Computed properties of VNbC (I-4m2)

This crystal was derived from VMoC (I-4m2; itself made from Mo2N by substitution) by replacing Mo by Nb.

How was it computed?
Structure relaxed by PBEsol in a DFT program. Relaxed separately: the machine-learned potential PET-MAD-S 1.6.

Computing times, on virtual CPUs of a shared Intel Xeon (Granite Rapids) server
Method | k-points | One run
PBEsol | 12×12×12 | 90 s on 1 CPU
r2SCAN | 12×12×12 | 1.9 min on 2 CPUs
PET-MAD-S 1.6 | n/a | under 1 s on 1 CPU
One run is the wall time to compute the 6-atom cell from scratch, at fixed geometry with those k-points, plus any analysis of its bands, orbitals and charges, which differs between methods.

A machine-learned potential finds that this structure, once disturbed, distorts and gains at least 17 meV per atom. The formation energy's elemental references include diamond-cubic C. The plasma energy is the unscreened one, from the bands' slopes on the Fermi surface, which was sampled on a fine grid of its own, and not on the k-mesh. It is not the plasmon's energy, which is shifted by transitions between bands. Among metals that have been measured, Drude fits to optical data mostly come within 10% of such values for simple and noble metals. They are up to about 40% lower for transition metals and their compounds, and lower still for strongly correlated ones. The mean over directions is a root mean square. The product ρλ of resistivity and mean free path follows from the Fermi surface alone, which was sampled on a fine grid of its own, and not on the k-mesh. It assumes one mean free path λ for all electrons, and gives neither ρ nor λ by itself. The smaller it is, the less resistivity a thin film's or wire's surfaces add. As a guide to real films it is rough: among metals that have been measured, fits to resistivity against thickness match it for some, and are larger for most, at times tenfold. The mean over directions is a harmonic one, and can be far from the value in any one direction: here the values in the basal plane and along c differ by a factor of up to 1.7.

Where are the atoms?
{"space_group": "I-4m2 (No. 119)", "abc_angstrom": [4.235, 4.235, 8.451], "angles": [90, 90, 90], "sites": [["C", "2d", 0.5, 0, 0.25], ["C", "2b", 0, 0, 0.5], ["V", "4e", 0, 0, 0.2648], ["Nb", "4f", 0.5, 0, 0.0062]]}

What is known of its stability?
At 0 K, PBEsol finds no imaginary vibration at the zone centre, though PET-MAD-S 1.6 finds it unstable, with imaginary vibration in a supercell of 48 atoms (down to 97i cm⁻¹).

What does the calculation predict?
Formation energy (eV/atom): PBEsol gives −0.362, PET-MAD-S 1.6 gives −0.430
Volume per atom (Å³): PBEsol gives 12.63, PET-MAD-S 1.6 gives 12.82
Drude plasma energy (mean over directions), in eV: PBEsol gives 3.36
Resistivity times mean free path, ρλ (mean over directions), in 10⁻¹⁶ Ω m²: PBEsol gives 10.8

It has no band gap in PBEsol, and the states at the Fermi level are mainly V d and Nb d.